Relaxed structures: TaNbN2

Superlattices of TaNbN2 and TaNbC2 were built with (0001) interfaces. Each has n planes of N and then n of C, and n was varied. Each stands free: its atoms and lattice relaxed, so the two kinds of layer share one in-plane lattice. The two pure crystals are given unstrained, in the same structure.

TaNbCN (P3m1), 1 + 1 superlattice, relaxed in PBEsol (VASP):
{"group": "P3m1", "cell": {"a": 2.978, "c": 5.702}, "sites": [["C", "1b", "1/3", "2/3", 0.7492], ["N", "1b", "1/3", "2/3", 0.2511], ["Nb", "1c", "2/3", "1/3", 0.9976], ["Ta", "1c", "2/3", "1/3", 0.5021]]}

TaNbCN (P3m1), 3 + 3 superlattice, relaxed in PBEsol (VASP):
{"group": "P3m1", "cell": {"a": 2.979, "c": 17.135}, "sites": [["C", "1b", "1/3", "2/3", 0.2471], ["C", "1b", "1/3", "2/3", 0.4169], ["C", "1b", "1/3", "2/3", 0.5858], ["N", "1b", "1/3", "2/3", 0.0807], ["N", "1b", "1/3", "2/3", 0.7533], ["N", "1b", "1/3", "2/3", 0.9162], ["Nb", "1c", "2/3", "1/3", 0.3332], ["Nb", "1c", "2/3", "1/3", 0.6663], ["Nb", "1c", "2/3", "1/3", 0.9997], ["Ta", "1c", "2/3", "1/3", 0.1671], ["Ta", "1c", "2/3", "1/3", 0.5001], ["Ta", "1c", "2/3", "1/3", 0.8335]]}

TaNbCN (P-6m2), 4 + 4 superlattice, relaxed in PBEsol (VASP):
{"group": "P-6m2", "cell": {"a": 2.978, "c": 22.858}, "sites": [["C", "2g", 0, 0, 0.0628], ["C", "2g", 0, 0, 0.1899], ["N", "2g", 0, 0, 0.3147], ["N", "2g", 0, 0, 0.4383], ["Nb", "2h", "1/3", "2/3", 0.1254], ["Nb", "2h", "1/3", "2/3", 0.3754], ["Ta", "1c", "1/3", "2/3", 0], ["Ta", "1d", "1/3", "2/3", 0.5], ["Ta", "2h", "1/3", "2/3", 0.25]]}
